Crystal record: Ti2SnGeO8 (Immm)

This crystal was built from TiSnO4 (Cmmm; itself made from SnO2 by substitution) by replacing 50% of the Sn by Ge in an ordered pattern.

Method
VASP relaxed the cell in PBEsol, with PBE PAW potentials (O, Ti_sv, Ge_d, Sn_d), a 520 eV cutoff, Gaussian smearing of 0.02 eV. That geometry also served for the hybrid HSE06 (our DFT code). A copy was also relaxed with the machine-learned potential MACE-MPA-0.

Computing times, on virtual CPUs of a shared Intel Xeon (Granite Rapids) server
Method | k-points | One run
PBEsol (VASP) | 5×5×5 | not given
r2SCAN (our DFT code) | 5×5×5 | 1.8 min on 1 CPU
HSE06 (our DFT code) | 3×3×3 | 57 s on 1 CPU
MACE-MPA-0 | n/a | under 1 s on 1 CPU
One run is the wall time to compute the 12-atom cell from scratch, at fixed geometry with those k-points, plus any analysis of its bands, orbitals and charges, which differs between methods.

A static permittivity above about 25 can be sensitive to the pseudopotential for Ti. Programs then differ by 10 to 40%, and two that agree can share an error.

Structure
The crystal is orthorhombic, Immm (No. 71), with a = 5.975 Å, b = 6.506 Å, c = 6.546 Å. Its sites are O 4i (0, 0, 0.195), 4j (1/2, 0, 0.188), 8n (0.268, 0.303, 0); Ti 4e (0.250, 0, 0); Ge 2c (0, 0, 1/2); Sn 2d (0, 1/2, 0). Ti has 6 O at 1.94 to 1.98 Å; Sn has 6 O at 2.04 to 2.05 Å; Ge has 6 O at 1.88 to 2.00 Å.

Properties
Property | Method and value
Band gap (eV) | PBEsol gives 1.50, HSE06 gives 3.21
Formation energy (eV/atom) | PBEsol gives −2.445, MACE-MPA-0 gives −2.469
Volume per atom (Å³) | PBEsol gives 10.60, MACE-MPA-0 gives 10.93
Mean static permittivity | PBEsol gives 115.6
Bulk modulus (GPa) | PBEsol gives 214, MACE-MPA-0 gives 187
Harmonic-mean electron mass (m_e) | PBEsol gives 0.570

In PBEsol the gap is direct in this ordered cell; the valence edge is mainly O p; the conduction edge is mainly Ti d.

Stability
At 0 K, PBEsol finds no imaginary vibration at the zone centre, though PBE in our DFT code finds it unstable, with imaginary vibration at the zone centre (down to 80i cm⁻¹).